Relaxed structures: Ca2Zn4GeSi3

In Ca2Zn4GeSi3, one Si atom in 9 (5-fold site) was replaced by Ga, As or In. All runs used one cell of 30 atoms, in which the atoms and the lattice relaxed.

Ca2Zn4GeSi3 (C222), relaxed in r2SCAN:
{"group": "C222", "cell": {"a": 5.909, "b": 5.922, "c": 10.439}, "sites": [["Ca", "4k", 0.25, 0.25, 0.7527], ["Ge", "2c", 0, 0.5, 0.5], ["Si", "2d", 0, 0, 0.5], ["Si", "4k", 0.25, 0.25, 0.1352], ["Zn", "2a", 0, 0, 0], ["Zn", "2b", 0, 0.5, 0], ["Zn", "4k", 0.25, 0.25, 0.3623]]}

Ca2Zn4GeSi3 (C222), relaxed in PBEsol:
{"group": "C222", "cell": {"a": 5.866, "b": 5.875, "c": 10.386}, "sites": [["Ca", "4k", 0.25, 0.25, 0.7539], ["Ge", "2c", 0, 0.5, 0.5], ["Si", "2d", 0, 0, 0.5], ["Si", "4k", 0.25, 0.25, 0.135], ["Zn", "2a", 0, 0, 0], ["Zn", "2b", 0, 0.5, 0], ["Zn", "4k", 0.25, 0.25, 0.3617]]}

Ga substituting for Si (5-fold site) in Ca2Zn4GeSi3 (C222), 1 in 9, relaxed in r2SCAN:
30
Lattice="4.169 -4.1708 0 4.1769 8.3494 0 0 0 10.5163" pbc="T T T"
Zn 4.166 -4.166 0.014
Zn 2.088 -2.088 0.014
Zn 6.255 2.094 0.014
Zn 4.177 4.172 0.014
Si 2.091 0.007 1.426
Si 6.252 -0.002 1.426
Si 6.26 4.177 1.436
Ca 4.161 -2.093 2.613
Ca 4.182 2.099 2.613
Ca 4.176 6.263 2.597
Zn 2.097 0.013 3.803
Zn 6.247 -0.008 3.803
Zn 6.26 4.177 3.807
Ge 2.094 -2.078 5.244
Si 0.006 0.009 5.245
Ge 6.249 2.083 5.244
Si 4.168 4.167 5.245
Si 4.172 0.003 5.266
Ge 2.087 2.088 5.267
Zn 4.169 -2.085 6.716
Zn 4.175 2.09 6.716
Zn 4.176 6.263 6.682
Ca 2.08 -0.004 7.91
Ca 2.094 4.18 7.91
Ca 6.26 4.177 7.897
Si 4.166 -2.089 9.099
Si 4.178 2.094 9.099
Ga 4.176 6.263 9.08
Zn 4.172 0.003 10.513
Zn 2.087 2.088 10.514

Ga substituting for Si (5-fold site) in Ca2Zn4GeSi3 (C222), 1 in 9, relaxed in PBEsol:
30
Lattice="4.1375 -4.1387 0 4.1419 8.2819 0 0 0 10.4687" pbc="T T T"
Zn 4.135 -4.132 0.016
Zn 2.074 -2.072 0.016
Zn 6.204 2.075 0.016
Zn 4.143 4.135 0.016
Si 2.075 0.007 1.418
Si 6.203 -0.004 1.418
Si 6.21 4.142 1.428
Ca 4.129 -2.078 2.59
Ca 4.149 2.081 2.59
Ca 4.141 6.212 2.572
Zn 2.081 0.013 3.779
Zn 6.197 -0.01 3.779
Zn 6.21 4.142 3.782
Ge 2.077 -2.062 5.221
Si 0.006 0.008 5.221
Si 4.139 0.001 5.243
Ge 2.07 2.071 5.243
Ge 6.2 2.065 5.221
Si 4.135 4.134 5.221
Zn 4.135 -2.071 6.692
Zn 4.143 2.074 6.692
Zn 4.141 6.212 6.658
Ca 2.068 -0.001 7.884
Ca 2.073 4.143 7.884
Ca 6.21 4.142 7.871
Ga 4.141 6.212 9.04
Si 4.132 -2.074 9.058
Si 4.146 2.077 9.058
Zn 4.139 0.001 10.465
Zn 2.07 2.071 10.466

As substituting for Si (5-fold site) in Ca2Zn4GeSi3 (C222), 1 in 9, relaxed in r2SCAN:
30
Lattice="4.2179 -4.2174 0 4.1995 8.4163 0 0 0 10.4113" pbc="T T T"
Zn 4.212 -0.006 0
Zn 2.103 2.103 0
Zn 4.231 -4.144 0.054
Zn 2.184 -2.095 0.055
Zn 6.24 2.083 0.055
Zn 4.192 4.131 0.054
Si 2.104 -0.005 1.412
Si 2.101 4.21 1.412
Si 6.312 4.202 1.39
Ca 4.236 -2.09 2.624
Ca 4.188 2.077 2.624
Ca 4.203 6.311 2.592
Zn 2.092 -0.015 3.786
Zn 2.113 4.22 3.786
Zn 6.312 4.202 3.768
Si 4.209 -4.185 5.196
Ge 2.147 -2.118 5.197
Si 4.212 -0.006 5.2
Ge 2.103 2.103 5.198
Ge 6.276 2.106 5.197
Si 4.215 4.173 5.196
Zn 4.203 6.311 6.517
Zn 4.227 -2.103 6.628
Zn 4.196 2.091 6.628
Ca 2.111 0 7.81
Ca 6.313 -0.013 7.81
Ca 6.312 4.202 7.815
Si 4.217 -2.111 8.989
Si 4.207 2.098 8.989
As 4.203 6.311 8.953

As substituting for Si (5-fold site) in Ca2Zn4GeSi3 (C222), 1 in 9, relaxed in PBEsol:
30
Lattice="4.1881 -4.1873 0 4.1665 8.3529 0 0 0 10.3546" pbc="T T T"
Zn 4.201 -4.124 0.05
Zn 2.159 -2.081 0.05
Zn 4.181 -0.007 0.002
Zn 2.087 2.086 0.001
Zn 6.203 2.067 0.05
Zn 4.161 4.109 0.05
Si 2.091 -0.003 1.402
Si 2.083 4.176 1.402
Si 6.264 4.169 1.383
Ca 4.204 -2.077 2.592
Ca 4.158 2.063 2.592
Ca 4.17 6.263 2.567
Zn 6.264 4.169 3.744
Zn 2.078 -0.014 3.76
Zn 2.095 4.187 3.76
Si 4.181 -4.159 5.168
Ge 2.128 -2.101 5.169
Si 4.181 -0.007 5.171
Ge 2.087 2.086 5.169
Ge 6.234 2.087 5.169
Si 4.181 4.145 5.168
Zn 4.17 6.263 6.496
Zn 4.196 -2.089 6.597
Zn 4.166 2.075 6.597
Ca 2.098 0.002 7.78
Ca 6.264 -0.016 7.78
Ca 6.264 4.169 7.783
Si 4.186 -2.096 8.944
Si 4.176 2.082 8.944
As 4.17 6.263 8.913

In substituting for Si (5-fold site) in Ca2Zn4GeSi3 (C222), 1 in 9, relaxed in r2SCAN:
30
Lattice="4.1985 -4.2002 0 4.1945 8.3965 0 0 0 10.5717" pbc="T T T"
Zn 4.204 -4.084 0.086
Zn 2.215 -2.094 0.087
Zn 6.18 2.091 0.087
Zn 4.19 4.081 0.086
Si 2.12 0.022 1.445
Si 6.274 -0.025 1.445
Si 6.294 4.197 1.465
Ca 4.195 6.297 2.583
Ca 4.189 -2.109 2.674
Ca 4.205 2.106 2.674
Zn 2.117 0.023 3.828
Zn 6.277 -0.025 3.828
Zn 6.294 4.197 3.832
Si 4.21 -4.173 5.249
Ge 2.131 -2.085 5.246
Ge 6.263 2.082 5.246
Si 4.184 4.171 5.249
Si 4.197 -0.001 5.298
Ge 2.098 2.099 5.3
Zn 4.195 6.297 6.615
Zn 4.191 -2.108 6.737
Zn 4.203 2.105 6.737
Ca 2.118 0.018 7.91
Ca 6.276 -0.02 7.91
Ca 6.294 4.197 7.859
Si 4.204 -2.094 9.128
Si 4.19 2.092 9.128
In 4.195 6.297 9.159
Zn 4.197 -0.001 10.558
Zn 2.098 2.099 10.558

In substituting for Si (5-fold site) in Ca2Zn4GeSi3 (C222), 1 in 9, relaxed in PBEsol:
30
Lattice="4.1643 -4.1665 0 4.1616 8.3303 0 0 0 10.5232" pbc="T T T"
Zn 4.171 -4.051 0.088
Zn 2.197 -2.076 0.089
Zn 6.13 2.074 0.089
Zn 4.156 4.049 0.088
Si 2.106 0.024 1.438
Si 6.221 -0.026 1.438
Si 6.244 4.164 1.457
Ca 4.162 6.247 2.557
Ca 4.155 -2.093 2.65
Ca 4.172 2.091 2.65
Zn 2.102 0.023 3.804
Zn 6.225 -0.025 3.804
Zn 6.244 4.164 3.808
Si 4.176 -4.142 5.225
Ge 2.111 -2.069 5.222
Ge 6.216 2.067 5.222
Si 4.151 4.14 5.225
Si 4.163 -0.001 5.274
Ge 2.081 2.082 5.275
Zn 4.162 6.247 6.594
Zn 4.156 -2.093 6.712
Zn 4.171 2.091 6.712
Ca 6.244 4.164 7.832
Ca 2.105 0.021 7.884
Ca 6.222 -0.023 7.884
Si 4.168 -2.079 9.085
Si 4.159 2.078 9.085
In 4.162 6.247 9.118
Zn 4.163 -0.001 10.508
Zn 2.081 2.082 10.509

In substituting for Si (5-fold site) in Ca2Zn4GeSi3 (C222), 1 in 9, relaxed in r2SCAN+D3(BJ):
30
Lattice="4.1651 -4.1665 0 4.164 8.3319 0 0 0 10.5099" pbc="T T T"
Zn 4.171 -4.053 0.086
Zn 2.195 -2.077 0.087
Zn 6.134 2.076 0.087
Zn 4.158 4.052 0.086
Si 2.105 0.023 1.438
Si 6.225 -0.023 1.438
Si 6.247 4.166 1.456
Ca 4.164 6.249 2.572
Ca 4.157 -2.091 2.656
Ca 4.173 2.09 2.656
Zn 2.101 0.023 3.803
Zn 6.228 -0.024 3.803
Zn 6.247 4.166 3.807
Si 4.177 -4.14 5.218
Ge 2.114 -2.068 5.216
Ge 6.216 2.068 5.216
Si 4.153 4.139 5.218
Si 4.165 0 5.266
Ge 2.082 2.083 5.268
Zn 4.164 6.249 6.578
Zn 4.159 -2.09 6.701
Zn 4.171 2.089 6.701
Ca 6.247 4.166 7.814
Ca 2.102 0.018 7.865
Ca 6.228 -0.019 7.865
Si 4.17 -2.078 9.073
Si 4.159 2.077 9.073
In 4.164 6.249 9.103
Zn 4.165 0 10.496
Zn 2.082 2.083 10.496
